Relaxed structures: KNbO3

One point defect at a time was put into KNbO3: Nb-on-K antisite; O interstitial. The perfect cell has 30 atoms. Its lattice was held, and the atoms relaxed.

A neutral Nb-on-K antisite in KNbO3 (Amm2), 30-atom cell, spin-polarized, relaxed in r2SCAN:
30
Lattice="-3.9658 0 5.742 -3.9658 0 -5.742 0 -8.5736 2.871" pbc="T T T"
O -3.966 -5.635 -3.017
K -3.966 -2.926 -2.896
O -3.966 -0.016 -2.642
Nb -3.966 -8.559 -1.76
O -5.909 -4.304 -1.469
O -2.022 -4.304 -1.469
O -6.041 -1.461 -1.526
O -1.891 -1.461 -1.526
Nb -5.972 -2.881 -0.113
Nb -1.959 -2.881 -0.113
K -3.966 -5.628 -0.017
O -3.966 -2.739 -0.01
O -6.015 -7.117 1.338
O -1.917 -7.117 1.338
O -6.249 -1.363 1.295
O -1.683 -1.363 1.295
O -5.896 -4.265 1.407
O -2.035 -4.265 1.407
O -3.966 -0.002 2.636
Nb -5.971 -5.69 2.759
Nb -1.961 -5.69 2.759
K -3.966 -2.879 2.786
K -3.966 -8.57 2.856
O -3.966 -5.81 2.886
Nb -5.894 0 2.917
Nb -2.038 0 2.917
O -6.238 -7.201 4.17
O -1.694 -7.201 4.17
K -3.966 -5.714 5.645
O -3.966 -2.99 5.636

A neutral Nb-on-K antisite in KNbO3 (Amm2), 30-atom cell, spin-polarized, relaxed in PBEsol:
30
Lattice="-3.9618 0 5.703 -3.9618 0 -5.703 0 -8.5266 2.8515" pbc="T T T"
O -3.962 -5.575 -3.03
K -3.962 -2.914 -2.864
O -3.962 -0.02 -2.602
Nb -3.962 -8.516 -1.717
O -5.892 -4.293 -1.458
O -2.032 -4.293 -1.458
O -6.045 -1.454 -1.522
O -1.879 -1.454 -1.522
Nb -5.967 -2.875 -0.113
Nb -1.956 -2.875 -0.113
K -3.962 -5.588 -0.005
O -3.962 -2.701 0.001
O -6.013 -7.078 1.327
O -1.911 -7.078 1.327
O -6.311 -1.348 1.275
O -1.612 -1.348 1.275
O -5.876 -4.23 1.397
O -2.047 -4.23 1.397
Nb -5.968 -5.649 2.738
Nb -1.955 -5.649 2.738
K -3.962 -8.522 2.829
K -3.962 -2.873 2.777
O -3.962 -5.794 2.885
Nb -5.885 -0.001 2.908
Nb -2.039 -0.001 2.908
O -6.31 -7.168 4.132
O -1.614 -7.168 4.132
O -3.962 -8.524 5.444
K -3.962 -5.679 5.612
O -3.962 -3.002 5.582

A neutral Nb-on-K antisite in KNbO3 (Amm2), 30-atom cell, spin-polarized, relaxed in r2SCAN+rVV10 (doubtful):
30
Lattice="-3.9626 0 5.7085 -3.9626 0 -5.7085 0 -8.5312 2.8542" pbc="T T T"
K -3.963 -2.837 -2.899
O -3.963 -6.012 -2.832
Nb -3.963 -8.12 -2.038
O -5.934 -1.496 -1.573
O -1.991 -1.496 -1.573
O -5.853 -4.311 -1.456
O -2.072 -4.311 -1.456
Nb -5.978 -2.838 -0.075
Nb -1.947 -2.838 -0.075
O -3.963 -8.415 0.017
K -3.963 -5.599 0.037
K -3.963 -0.007 -0.043
O -3.963 -2.745 0.076
O -6.306 -1.249 1.202
O -1.619 -1.249 1.202
O -5.999 -7.16 1.372
O -1.926 -7.16 1.372
O -5.997 -4.253 1.441
O -1.928 -4.253 1.441
O -3.963 -0.113 2.669
Nb -5.935 -5.651 2.8
O -3.963 -5.721 2.849
Nb -1.99 -5.651 2.8
K -3.963 -2.882 2.805
Nb -5.89 -0.024 2.904
Nb -2.035 -0.024 2.904
O -6.062 -7.162 4.209
O -1.863 -7.162 4.209
O -3.963 -2.99 5.523
K -3.963 -5.707 5.653

A neutral O interstitial in KNbO3 (Amm2), 30-atom cell, relaxed in r2SCAN:
31
Lattice="-3.9658 0 5.742 -3.9658 0 -5.742 0 -8.5736 2.871" pbc="T T T"
O -3.954 -5.687 -2.885
K -3.923 -8.485 -2.781
K -4.082 -2.888 -2.811
O -1.983 -1.721 -2.267
O -5.949 -1.398 -1.486
O -1.983 -4.306 -1.41
O -1.983 -1.045 -0.997
O -3.959 -8.494 -0.009
O -3.953 -2.85 -0.048
Nb -1.983 -8.391 0.063
K -3.989 -5.651 0.084
Nb -5.949 -2.799 0.13
Nb -5.949 -8.535 0.178
Nb -1.983 -2.834 0.228
O -5.949 -1.321 1.2
O -5.949 -7.133 1.426
O -1.983 -6.989 1.377
O -5.949 -4.2 1.472
O -1.983 -4.22 1.458
O -1.983 -1.453 1.501
O -3.977 -5.687 2.857
K -3.85 -2.888 2.931
K -4.008 -8.485 2.961
Nb -1.983 -5.733 3.03
Nb -5.949 -5.596 3.007
O -5.949 -7.091 4.305
O -1.983 -7.133 4.275
O -1.983 -4.314 4.293
O -3.973 -8.494 5.733
O -3.978 -2.85 5.694
K -3.942 -5.651 5.826

A neutral O interstitial in KNbO3 (Amm2), 30-atom cell, relaxed in PBEsol:
31
Lattice="-3.9618 0 5.703 -3.9618 0 -5.703 0 -8.5266 2.8515" pbc="T T T"
O -3.952 -5.654 -2.858
K -3.918 -8.437 -2.768
K -4.081 -2.872 -2.797
O -1.981 -1.726 -2.252
O -5.943 -1.401 -1.469
O -1.981 -4.276 -1.386
O -1.981 -1.044 -0.989
O -3.955 -8.449 -0.001
Nb -1.981 -8.354 0.046
O -3.95 -2.834 -0.04
K -3.984 -5.622 0.077
Nb -5.943 -2.776 0.108
Nb -5.943 -8.487 0.157
Nb -1.981 -2.827 0.211
O -5.943 -1.3 1.203
O -5.943 -7.086 1.426
O -1.981 -6.944 1.377
O -5.943 -4.183 1.469
O -1.981 -4.198 1.461
O -1.981 -1.435 1.495
O -3.971 -5.654 2.845
K -4.006 -8.437 2.935
K -3.843 -2.872 2.906
Nb -1.981 -5.704 2.994
Nb -5.943 -5.561 2.964
O -5.943 -7.057 4.276
O -1.981 -7.102 4.257
O -1.981 -4.279 4.276
O -3.968 -8.449 5.702
O -3.973 -2.834 5.663
K -3.94 -5.622 5.78

A neutral O interstitial in KNbO3 (Amm2), 30-atom cell, relaxed in r2SCAN+rVV10:
31
Lattice="-3.9626 0 5.7085 -3.9626 0 -5.7085 0 -8.5312 2.8542" pbc="T T T"
O -3.954 -5.657 -2.881
K -3.882 -8.44 -2.755
K -4.069 -2.872 -2.823
O -1.981 -1.762 -2.083
O -5.944 -1.383 -1.45
O -1.981 -4.322 -1.392
O -1.981 -0.913 -0.925
O -3.947 -2.801 -0.072
O -3.946 -8.482 0.003
Nb -5.944 -8.517 0.148
Nb -1.981 -8.382 0.077
K -3.986 -5.628 0.062
Nb -5.944 -2.786 0.117
Nb -1.981 -2.803 0.173
O -1.981 -6.918 1.338
O -5.944 -1.345 1.262
O -5.944 -7.094 1.404
O -5.944 -4.189 1.449
O -1.981 -4.171 1.418
O -1.981 -1.449 1.525
O -3.971 -5.657 2.827
K -3.856 -2.872 2.885
K -4.043 -8.44 2.953
Nb -1.981 -5.704 2.984
Nb -5.944 -5.596 2.973
O -1.981 -7.105 4.234
O -5.944 -7.084 4.278
O -1.981 -4.278 4.26
O -3.978 -2.801 5.636
O -3.98 -8.482 5.712
K -3.939 -5.628 5.771
